Computed properties of MoTiSe4 (P-4m2)

MoTiSe4 was built from HfTiS4 (P-4m2; itself made from HfO2 by substitution) by replacing Hf by Mo, then replacing S by Se.

VASP relaxed the cell in r2SCAN, with PBE PAW potentials (Ti_sv, Se, Mo_sv), a 520 eV cutoff, Gaussian smearing of 0.1 eV. That geometry also served for optB88-vdW (VASP). A copy was also relaxed with PBEsol (GPAW).

Computing times, on virtual CPUs of a shared Intel Xeon server
Method | k-points | One run
r2SCAN (VASP) | 10×10×7 | not given
PBEsol (GPAW) | 10×10×7 | 4.3 min on 8 CPUs
optB88-vdW (VASP) | 10×10×7 | not given
One run is the wall time to compute the 6-atom cell from scratch, at fixed geometry with those k-points, plus any analysis of its bands, orbitals and charges, which differs between methods.

A machine-learned potential finds that this structure, once disturbed, distorts and gains at least 229 meV per atom. r2SCAN tends to overstate a metal's moments. The density of states is a broadened average over interpolated bands, and can be 20% or more from the value at the Fermi level itself. The spins were started parallel, and another order may lie lower.

{"space_group": "P-4m2 (No. 115)", "abc_angstrom": [4.45, 4.45, 6.361], "angles": [90, 90, 90], "sites": [["Se", "2g", 0.5, 0, 0.2838], ["Se", "2g", 0, 0.5, 0.2155], ["Ti", "1c", 0.5, 0.5, 0.5], ["Mo", "1a", 0, 0, 0]]}

Property | Method and value
Formation energy (eV/atom) | r2SCAN gives −0.522, PBEsol gives −0.422
Spin moment per atom (μB) | r2SCAN gives 0.34, PBEsol gives 0.33, optB88-vdW gives 0.34
Volume per atom (Å³) | r2SCAN gives 21.00, PBEsol gives 20.09
Density of states at E_F (states/eV per atom) | r2SCAN gives 0.28, PBEsol gives 0.59, optB88-vdW gives 0.48

It has no band gap in r2SCAN, and the states at the Fermi level are mainly Ti d, Se p and Mo d.